Relaxed structures: Ba2InPbP

Films of Ba2InPbP with (010) faces were cut to different thicknesses. Each has the bulk's composition, and bare surfaces. Indices refer to the conventional cell of the ordered crystal (P21/m). The in-plane lattice was held at the bulk's, and all atoms relaxed.

Ba2InPbP (P21/m), relaxed in PBEsol:
{"group": "P2_1/m", "cell": {"a": 8.031, "b": 4.745, "c": 9.776, "beta": 105.92}, "sites": [["Ba", "2e", 0.1754, 0.75, 0.3903], ["Ba", "2e", 0.2327, 0.75, 0.9746], ["In", "2e", 0.4748, 0.25, 0.2781], ["P", "2e", 0.1551, 0.25, 0.1716], ["Pb", "2e", 0.3136, 0.25, 0.6931]]}

The (010) surface of Ba2InPbP (P21/m), 4.7 Å film, relaxed in r2SCAN:
10
Lattice="10.1518 -0.0627 0 -2.3399 7.8179 0 0 0 15.3726" pbc="T T F"
Ba 5.031 0.321 5.947
Pb 1.634 4.878 7.032
In 4.63 4.989 6.96
P 5.472 7.363 7.08
Ba 8.16 5.786 7.647
Ba -0.348 1.97 7.726
P 2.34 0.392 8.292
Pb 6.178 2.877 8.34
In 3.182 2.766 8.412
Ba 2.781 7.434 9.426

The (010) surface of Ba2InPbP (P21/m), 4.7 Å film, relaxed in PBEsol:
10
Lattice="9.7775 0.0017 0 -2.2046 7.7229 0 0 0 15.3726" pbc="T T F"
Ba 4.731 0.419 6.002
In 4.516 4.907 6.846
Pb 1.557 4.859 6.958
P 5.277 7.309 7.111
Ba -0.336 1.942 7.619
Ba 7.909 5.782 7.754
P 2.296 0.416 8.262
Pb 6.016 2.866 8.414
In 3.057 2.817 8.526
Ba 2.841 7.305 9.37

The (010) surface of Ba2InPbP (P21/m), 7.1 Å film, relaxed in r2SCAN:
15
Lattice="10.1518 -0.0627 0 -2.3399 7.8179 0 0 0 17.7452" pbc="T T F"
Pb 2.299 4.68 6.087
Ba 3.663 1.287 6.586
In 5.333 4.418 6.618
P 6.315 6.705 6.638
Ba 9.386 1.765 6.7
P 1.566 1.125 8.873
Pb 6.334 2.589 8.873
In 1.89 3.737 8.873
Ba 8.317 5.826 8.873
Ba 4.06 6.793 8.873
Ba 9.386 1.765 11.045
In 5.333 4.418 11.127
P 6.315 6.705 11.107
Ba 3.663 1.287 11.159
Pb 2.299 4.68 11.658

The (010) surface of Ba2InPbP (P21/m), 7.1 Å film, relaxed in PBEsol:
15
Lattice="9.7775 0.0017 0 -2.2046 7.7229 0 0 0 17.7452" pbc="T T F"
Pb 2.185 4.597 6.084
In 5.2 4.419 6.512
Ba 3.573 1.274 6.562
P 6.098 6.735 6.684
Ba 9.032 1.85 6.753
P 1.543 1.072 8.873
Pb 5.997 2.681 8.873
In 2.026 3.636 8.873
Ba 8.08 5.826 8.873
Ba 3.894 6.699 8.873
Ba 9.032 1.85 10.992
P 6.098 6.735 11.062
Ba 3.573 1.274 11.183
In 5.2 4.419 11.234
Pb 2.185 4.597 11.661

The (010) surface of Ba2InPbP (P21/m), 9.5 Å film, relaxed in r2SCAN:
20
Lattice="10.1518 -0.0627 0 -2.3399 7.8179 0 0 0 20.1177" pbc="T T F"
Pb 2.129 4.882 6.238
Ba 3.565 1.331 6.593
In 5.177 4.54 6.579
P 6.277 6.757 6.643
Ba 9.296 1.834 6.729
Pb 6.239 2.587 8.674
P 1.417 1.174 8.848
Ba -1.76 5.954 8.754
In 1.846 3.702 8.935
Ba 4.157 6.747 9.016
Ba 3.655 1.008 11.102
In 5.966 4.053 11.183
P 6.395 6.581 11.27
Ba 9.571 1.801 11.363
Pb 1.573 5.169 11.444
Ba -1.484 5.921 13.388
P 1.535 0.998 13.475
In 2.635 3.215 13.539
Ba 4.246 6.425 13.525
Pb 5.683 2.873 13.879

The (010) surface of Ba2InPbP (P21/m), 9.5 Å film, relaxed in PBEsol:
20
Lattice="9.7775 0.0017 0 -2.2046 7.7229 0 0 0 20.1177" pbc="T T F"
Pb 1.968 4.761 6.255
Ba 3.456 1.287 6.536
In 4.941 4.595 6.546
P 6.022 6.83 6.69
Ba 8.983 1.94 6.86
Pb 5.915 2.667 8.686
Ba 8.085 5.873 8.771
P 1.455 1.093 8.883
In 2.137 3.569 8.966
Ba 3.935 6.777 8.994
Ba 3.637 0.948 11.124
In 5.436 4.155 11.152
P 6.118 6.631 11.234
Ba -0.512 1.852 11.346
Pb 1.658 5.058 11.432
Ba -1.41 5.785 13.258
P 1.551 0.894 13.428
In 2.632 3.129 13.572
Ba 4.117 6.437 13.581
Pb 5.605 2.963 13.862
